Relaxed structures: Si2CGe

Films of Si2CGe with (11-20) faces were cut to different thicknesses. Each has the bulk's composition, and bare surfaces. Indices refer to the conventional cell of the ordered crystal (R3m). The in-plane lattice was held at the bulk's, and all atoms relaxed.

The (11-20) surface of Si2CGe (R3m), 3.5 Å film, relaxed in PBEsol (VASP):
8
Lattice="6.231 -0.0003 0 -1.9744 5.7458 0 0 0 14.7559" pbc="T T F"
Si 5.056 0.88 6.013
C 0.865 3.672 6.946
Si -0.736 2.864 7.209
Ge 1.276 5.511 7.184
Si -1.723 5.736 7.547
Ge 2.264 2.638 7.571
C 1.852 0.8 7.81
Si 4.069 3.753 8.743

The (11-20) surface of Si2CGe (R3m), 5.3 Å film, relaxed in PBEsol (VASP):
12
Lattice="6.231 -0.0003 0 -1.9744 5.7458 0 0 0 16.5119" pbc="T T F"
Si 5.329 0.519 5.993
Si -0.698 2.758 6.705
C 0.847 3.68 6.78
Ge 1.162 5.593 6.894
Si 0.09 0.405 8.256
C 1.948 0.843 8.256
Ge 1.928 2.886 8.256
Si 4.116 3.804 8.256
Ge 1.162 5.593 9.618
C 0.847 3.68 9.731
Si -0.698 2.758 9.807
Si 5.329 0.519 10.519

The (11-20) surface of Si2CGe (R3m), 7.0 Å film, relaxed in PBEsol (VASP):
16
Lattice="6.231 -0.0003 0 -1.9744 5.7458 0 0 0 18.2678" pbc="T T F"
Si 5.322 0.577 5.879
Si -0.685 2.741 6.777
C 0.87 3.672 6.905
Ge 1.221 5.57 6.975
Si 0.131 0.253 8.026
C 1.955 0.768 8.206
Ge 1.932 2.821 8.299
Si 4.151 3.706 8.317
Si 5.138 0.833 9.951
Ge 0.945 5.694 9.969
C 0.968 3.641 10.061
Si -0.856 3.126 10.242
Ge 2.208 2.697 11.293
C 1.857 0.799 11.362
Si -1.672 5.614 11.491
Si 4.335 3.45 12.388

The (11-20) surface of Si2CGe (R3m), 8.8 Å film, relaxed in PBEsol (VASP):
20
Lattice="6.231 -0.0003 0 -1.9744 5.7458 0 0 0 20.0237" pbc="T T F"
Si 5.362 0.525 5.913
Si -0.641 2.725 6.704
C 0.884 3.667 6.901
Ge 1.24 5.559 7.006
Si 0.139 0.244 8.084
Si 4.143 3.698 8.172
C 1.965 0.774 8.309
Ge 1.931 2.843 8.341
Si 5.161 0.756 10.012
Si -0.821 3.052 10.012
C 0.988 3.58 10.012
Ge 0.884 5.69 10.012
C 1.965 0.774 11.715
Ge 1.931 2.843 11.683
Si 0.139 0.244 11.94
Si 4.143 3.698 11.852
Ge 1.24 5.559 13.018
C 0.884 3.667 13.122
Si -0.641 2.725 13.32
Si 5.362 0.525 14.111
